Relaxed structures: Sc2O3

In Sc2O3, one Sc atom in 12 (site 2 of 3) was replaced by Cu, Ru or Au. All runs used one cell of 30 atoms, in which the atoms and the lattice relaxed.

Cu substituting for Sc (site 2 of 3) in Sc2O3 (C2/m), 1 in 12, relaxed in HSE06 (doubtful: the result may have an error that comes from the set-up or the analysis):
30
Lattice="0.0494 -6.393 -0.0599 6.6472 -1.6495 0.0341 -1.3893 -3.1113 7.7734" pbc="T T T"
O 0.044 -3.195 -0.02
O 4.264 -6.45 0.322
O 4.293 -3.285 0.269
Sc 2.357 -3.389 1.039
Cu 2.8 -7.019 1.239
Sc 6.035 -6.349 1.439
Sc 5.987 -3.161 1.39
O 1.336 -1.499 2.125
O 1.207 -4.617 2.295
O 5.762 -7.999 2.6
O 5.681 -4.736 2.62
O 3.338 -6.38 2.883
O 3.329 -3.157 2.975
Sc 1.174 -6.291 3.686
Sc 1.204 -3.151 3.832
Sc 4.192 -7.985 4.007
Sc 4.143 -4.75 3.969
O 1.977 -7.907 4.761
O 1.957 -4.768 4.873
O -0.446 -6.298 5.06
O -0.462 -3.116 5.092
O 4.022 -6.372 5.549
O 3.997 -9.526 5.572
Sc -0.687 -7.931 6.292
Sc -0.697 -4.717 6.309
Sc 2.816 -7.95 6.678
Sc 2.991 -4.769 6.746
O 0.952 -7.885 7.393
O 0.99 -4.707 7.58
O 5.027 -4.749 7.67

Cu substituting for Sc (site 2 of 3) in Sc2O3 (C2/m), 1 in 12, relaxed in PBEsol (doubtful: the result may have an error that comes from the set-up or the analysis):
30
Lattice="0.044 -6.3673 -0.0545 6.6041 -1.6376 0.0327 -1.3863 -3.1064 7.7618" pbc="T T T"
O 4.242 -6.406 0.323
O 4.263 -3.261 0.27
Sc 2.347 -3.358 1.045
Cu 2.78 -6.985 1.253
Sc 6.012 -6.332 1.426
Sc 5.947 -3.149 1.384
O 1.324 -1.525 2.13
O 1.221 -4.615 2.284
O 5.739 -7.965 2.604
O 5.674 -4.723 2.623
O 3.317 -6.353 2.909
O 3.324 -3.15 2.971
Sc 1.151 -6.27 3.673
Sc 1.169 -3.137 3.809
Sc 4.164 -7.957 4.008
Sc 4.13 -4.731 3.978
O 1.937 -7.88 4.763
O 1.906 -4.747 4.875
O -0.471 -6.28 5.046
O -0.493 -3.106 5.072
O 3.973 -6.343 5.547
O 3.948 -9.491 5.57
Sc -0.688 -7.903 6.284
Sc -0.694 -4.704 6.296
Sc 2.794 -7.919 6.667
Sc 2.954 -4.746 6.732
O 0.938 -7.862 7.394
O 0.97 -4.681 7.557
O -1.353 -6.288 7.733
O 4.996 -4.727 7.661

Cu substituting for Sc (site 2 of 3) in Sc2O3 (C2/m), 1 in 12, relaxed in r2SCAN (doubtful: the result may have an error that comes from the set-up or the analysis):
30
Lattice="0.0461 -6.3937 -0.0554 6.6494 -1.6463 0.0347 -1.3923 -3.118 7.7918" pbc="T T T"
O 0.038 -3.195 -0.024
O 4.268 -6.44 0.329
O 4.293 -3.278 0.274
Sc 2.362 -3.38 1.048
Cu 2.798 -7.015 1.251
Sc 6.045 -6.358 1.437
Sc 5.989 -3.164 1.391
O 1.334 -1.518 2.134
O 1.217 -4.63 2.295
O 5.767 -8.001 2.613
O 5.699 -4.741 2.633
O 3.338 -6.381 2.906
O 3.338 -3.162 2.983
Sc 1.165 -6.296 3.692
Sc 1.186 -3.151 3.832
Sc 4.193 -7.989 4.022
Sc 4.153 -4.751 3.987
O 1.963 -7.912 4.779
O 1.935 -4.768 4.891
O -0.458 -6.304 5.07
O -0.477 -3.118 5.099
O 3.988 -9.531 5.592
O 4.013 -6.37 5.568
Sc -0.689 -7.934 6.312
Sc -0.695 -4.721 6.323
Sc 2.816 -7.954 6.696
Sc 2.981 -4.768 6.759
O 0.949 -7.894 7.419
O 0.983 -4.704 7.59
O 5.032 -4.747 7.694

Cu substituting for Sc (site 2 of 3) in Sc2O3 (C2/m), 1 in 12, relaxed in r2SCAN+D3(BJ) (doubtful: the result may have an error that comes from the set-up or the analysis):
30
Lattice="0.0431 -6.372 -0.0537 6.6173 -1.6379 0.035 -1.3871 -3.11 7.7724" pbc="T T T"
O 0.037 -3.183 -0.026
O 4.247 -6.414 0.331
O 4.27 -3.264 0.274
Sc 2.348 -3.366 1.047
Cu 2.781 -6.985 1.25
Sc 6.018 -6.34 1.431
Sc 5.959 -3.154 1.388
O 1.328 -1.515 2.13
O 1.218 -4.622 2.287
O 5.74 -7.973 2.61
O 5.68 -4.726 2.63
O 3.323 -6.356 2.901
O 3.325 -3.15 2.974
Sc 1.153 -6.276 3.682
Sc 1.173 -3.139 3.817
Sc 4.171 -7.959 4.015
Sc 4.135 -4.733 3.982
O 1.943 -7.886 4.771
O 1.914 -4.75 4.883
O -0.463 -6.284 5.056
O -0.486 -3.108 5.081
O 3.961 -9.498 5.58
O 3.986 -6.348 5.556
Sc -0.685 -7.908 6.296
Sc -0.69 -4.705 6.308
Sc 2.803 -7.928 6.68
Sc 2.962 -4.751 6.741
O 0.942 -7.878 7.408
O 0.974 -4.685 7.57
O 5.011 -4.731 7.676

Ru substituting for Sc (site 2 of 3) in Sc2O3 (C2/m), 1 in 12, spin-polarized, relaxed in HSE06:
30
Lattice="-0.0008 -6.3572 0.0032 6.6858 -1.5884 0.0066 -1.477 -3.1827 7.8062" pbc="T T T"
O 0.174 -6.36 0.092
O 4.42 -6.394 0.182
O 4.337 -3.154 0.243
Ru 1.977 -6.357 1.098
Sc 2.413 -3.185 1.093
Sc 5.938 -6.344 1.455
Sc 5.975 -3.199 1.454
O 1.215 -4.723 2.21
O 1.22 -1.637 2.223
O 5.705 -7.95 2.665
O 5.689 -4.765 2.677
O 3.257 -6.355 2.911
O 3.314 -3.18 2.951
Sc 1.153 -6.361 3.769
Sc 1.113 -3.172 3.83
Sc 4.077 -7.94 3.979
Sc 4.088 -4.77 4.003
O 1.932 -7.95 4.876
O 1.899 -4.763 4.856
O -0.44 -6.36 5.156
O -0.466 -3.178 5.167
O 4.009 -9.552 5.576
O 3.991 -6.336 5.59
Sc -0.751 -7.93 6.365
Sc -0.766 -4.788 6.355
Sc 2.777 -4.756 6.72
Sc 2.889 -7.976 6.767
O 0.916 -7.982 7.596
O 0.879 -4.75 7.591
O 5.182 -7.932 7.79

Ru substituting for Sc (site 2 of 3) in Sc2O3 (C2/m), 1 in 12, spin-polarized, relaxed in PBEsol:
30
Lattice="0.0003 -6.3394 0.0022 6.6123 -1.5852 0.0083 -1.4578 -3.1724 7.795" pbc="T T T"
O 0.169 -6.336 0.083
O 4.322 -6.377 0.22
O 4.292 -3.139 0.249
Ru 1.974 -6.339 1.104
Sc 2.403 -3.175 1.106
Sc 5.881 -6.326 1.443
Sc 5.924 -3.188 1.445
O 1.237 -4.697 2.199
O 1.242 -1.647 2.212
O 5.679 -7.928 2.659
O 5.663 -4.753 2.673
O 3.243 -6.338 2.917
O 3.31 -3.172 2.969
Sc 1.139 -6.343 3.722
Sc 1.101 -3.162 3.815
Sc 4.065 -7.917 3.996
Sc 4.075 -4.759 4.016
O 1.885 -7.926 4.882
O 1.841 -4.753 4.864
O -0.492 -6.345 5.114
O -0.506 -3.167 5.135
O 3.937 -9.535 5.604
O 3.927 -6.316 5.593
Sc -0.732 -7.906 6.345
Sc -0.751 -4.778 6.327
Sc 2.749 -4.74 6.705
Sc 2.863 -7.952 6.759
O 0.907 -7.958 7.582
O 0.862 -4.734 7.579
O 5.113 -7.919 7.765

Ru substituting for Sc (site 2 of 3) in Sc2O3 (C2/m), 1 in 12, spin-polarized, relaxed in r2SCAN:
30
Lattice="-0.0002 -6.3671 0.0025 6.6662 -1.5916 0.0105 -1.4675 -3.1866 7.8326" pbc="T T T"
O 0.166 -6.366 0.085
O 4.372 -6.404 0.211
O 4.327 -3.154 0.255
Ru 1.992 -6.366 1.095
Sc 2.417 -3.189 1.109
Sc 5.921 -6.353 1.457
Sc 5.963 -3.204 1.459
O 1.232 -4.722 2.208
O 1.238 -1.65 2.221
O 5.715 -7.963 2.675
O 5.696 -4.774 2.691
O 3.272 -6.366 2.941
O 3.329 -3.185 2.976
Sc 1.152 -6.371 3.761
Sc 1.11 -3.177 3.839
Sc 4.092 -7.952 4.009
Sc 4.099 -4.779 4.032
O 1.913 -7.962 4.898
O 1.876 -4.772 4.879
O -0.471 -6.371 5.152
O -0.488 -3.182 5.172
O 3.981 -9.573 5.624
O 3.968 -6.345 5.625
Sc -0.742 -7.94 6.381
Sc -0.761 -4.798 6.367
Sc 2.775 -4.762 6.742
Sc 2.887 -7.986 6.793
O 0.917 -7.984 7.61
O 0.875 -4.765 7.605
O 5.157 -7.951 7.811

Ru substituting for Sc (site 2 of 3) in Sc2O3 (C2/m), 1 in 12, spin-polarized, relaxed in r2SCAN+D3(BJ):
30
Lattice="0.0001 -6.3509 0.0022 6.6275 -1.5879 0.0139 -1.4548 -3.1782 7.8132" pbc="T T T"
O 0.158 -6.349 0.08
O 4.334 -6.387 0.222
O 4.302 -3.146 0.259
Ru 1.987 -6.35 1.09
Sc 2.402 -3.18 1.107
Sc 5.883 -6.337 1.458
Sc 5.93 -3.196 1.459
O 1.232 -4.71 2.203
O 1.24 -1.645 2.215
O 5.691 -7.944 2.674
O 5.673 -4.761 2.691
O 3.266 -6.349 2.934
O 3.317 -3.177 2.971
Sc 1.146 -6.355 3.748
Sc 1.106 -3.169 3.827
Sc 4.074 -7.932 4.007
Sc 4.081 -4.767 4.027
O 1.898 -7.94 4.889
O 1.861 -4.761 4.871
O -0.476 -6.355 5.133
O -0.491 -3.174 5.155
O 3.954 -9.549 5.618
O 3.943 -6.33 5.616
Sc -0.75 -4.785 6.349
Sc -0.732 -7.92 6.364
Sc 2.768 -4.75 6.727
Sc 2.875 -7.964 6.778
O 0.916 -7.961 7.589
O 0.874 -4.754 7.585
O 5.132 -7.933 7.795

Au substituting for Sc (site 2 of 3) in Sc2O3 (C2/m), 1 in 12, relaxed in HSE06 (doubtful: the result may have an error that comes from the set-up or the analysis):
30
Lattice="0.0369 -6.4075 -0.0859 6.7082 -1.6402 0.0252 -1.4126 -3.0894 7.8348" pbc="T T T"
O 0.092 -3.205 -0.017
O 4.377 -6.421 0.22
O 4.32 -3.285 0.248
Sc 2.359 -3.418 1.004
Au 2.82 -7.047 1.248
Sc 6.115 -6.328 1.414
Sc 5.997 -3.145 1.4
O 1.244 -1.541 2.232
O 1.205 -4.605 2.318
O 5.755 -7.974 2.568
O 5.645 -4.75 2.575
O 3.328 -6.337 3.022
O 3.341 -3.136 3.009
Sc 1.169 -6.268 3.749
Sc 1.245 -3.129 3.866
Sc 4.232 -7.979 4.018
Sc 4.188 -4.712 3.995
O 1.976 -7.901 4.794
O 1.985 -4.748 4.907
O -0.47 -6.29 5.074
O -0.474 -3.103 5.103
O 4.043 -9.513 5.569
O 4.044 -6.362 5.604
Sc -0.703 -7.941 6.307
Sc -0.737 -4.709 6.348
Sc 2.826 -7.91 6.683
Sc 3.031 -4.756 6.762
O 0.949 -7.859 7.403
O 0.983 -4.731 7.527
O 5.084 -4.748 7.704

Au substituting for Sc (site 2 of 3) in Sc2O3 (C2/m), 1 in 12, relaxed in PBEsol (doubtful: the result may have an error that comes from the set-up or the analysis):
30
Lattice="0.029 -6.3797 -0.0744 6.6594 -1.625 0.0181 -1.4182 -3.0918 7.8299" pbc="T T T"
O 0.086 -3.186 -0.015
O 4.352 -6.368 0.221
O 4.284 -3.26 0.247
Sc 2.342 -3.384 1.013
Au 2.802 -7.008 1.261
Sc 6.087 -6.313 1.401
Sc 5.945 -3.136 1.395
O 1.238 -1.569 2.22
O 1.222 -4.607 2.304
O 5.739 -7.938 2.585
O 5.652 -4.738 2.595
O 3.302 -6.31 3.048
O 3.338 -3.129 2.998
Sc 1.129 -6.25 3.738
Sc 1.18 -3.124 3.842
Sc 4.192 -7.952 4.023
Sc 4.162 -4.691 4.007
O 1.917 -7.877 4.791
O 1.923 -4.728 4.902
O -0.504 -6.275 5.077
O -0.514 -3.098 5.1
O 3.975 -9.475 5.576
O 3.977 -6.334 5.605
Sc -0.718 -7.914 6.315
Sc -0.753 -4.699 6.349
Sc 2.784 -7.881 6.671
Sc 2.982 -4.736 6.749
O 0.922 -7.844 7.413
O 0.96 -4.705 7.506
O 5.036 -4.729 7.704

Au substituting for Sc (site 2 of 3) in Sc2O3 (C2/m), 1 in 12, relaxed in r2SCAN (doubtful: the result may have an error that comes from the set-up or the analysis):
30
Lattice="0.0314 -6.4064 -0.0756 6.7071 -1.6341 0.0221 -1.4222 -3.103 7.8608" pbc="T T T"
O 0.087 -3.2 -0.015
O 4.38 -6.403 0.226
O 4.318 -3.275 0.253
Sc 2.361 -3.405 1.018
Au 2.817 -7.038 1.263
Sc 6.123 -6.341 1.412
Sc 5.992 -3.151 1.402
O 1.243 -1.565 2.233
O 1.217 -4.622 2.317
O 5.763 -7.975 2.59
O 5.671 -4.758 2.599
O 3.351 -3.142 3.015
O 3.324 -6.337 3.054
Sc 1.148 -6.276 3.76
Sc 1.208 -3.136 3.868
Sc 4.225 -7.984 4.039
Sc 4.191 -4.712 4.018
O 1.949 -7.909 4.813
O 1.955 -4.75 4.924
O -0.49 -6.299 5.097
O -0.497 -3.109 5.121
O 4.021 -9.517 5.599
O 4.022 -6.361 5.629
Sc -0.715 -7.945 6.341
Sc -0.748 -4.716 6.375
Sc 2.813 -7.915 6.704
Sc 3.012 -4.758 6.778
O 0.938 -7.871 7.438
O 0.973 -4.732 7.538
O 5.08 -4.748 7.738

Au substituting for Sc (site 2 of 3) in Sc2O3 (C2/m), 1 in 12, relaxed in r2SCAN+D3(BJ) (doubtful: the result may have an error that comes from the set-up or the analysis):
30
Lattice="0.0274 -6.3846 -0.0718 6.6723 -1.6246 0.0203 -1.4201 -3.0978 7.8446" pbc="T T T"
O 0.084 -3.187 -0.014
O 4.358 -6.372 0.228
O 4.293 -3.26 0.252
Sc 2.347 -3.389 1.02
Au 2.8 -7.009 1.263
Sc 6.094 -6.324 1.405
Sc 5.957 -3.142 1.4
O 1.238 -1.566 2.225
O 1.219 -4.615 2.308
O 5.738 -7.946 2.592
O 5.658 -4.744 2.604
O 3.34 -3.132 3.003
O 3.307 -6.314 3.052
Sc 1.131 -6.258 3.75
Sc 1.181 -3.128 3.851
Sc 4.198 -7.956 4.033
Sc 4.168 -4.695 4.015
O 1.922 -7.886 4.804
O 1.929 -4.732 4.914
O -0.5 -6.281 5.089
O -0.509 -3.101 5.111
O 3.986 -9.484 5.591
O 3.989 -6.34 5.619
Sc -0.717 -7.919 6.331
Sc -0.75 -4.702 6.365
Sc 2.794 -7.89 6.688
Sc 2.987 -4.741 6.761
O 0.925 -7.855 7.429
O 0.962 -4.714 7.52
O 5.051 -4.733 7.724
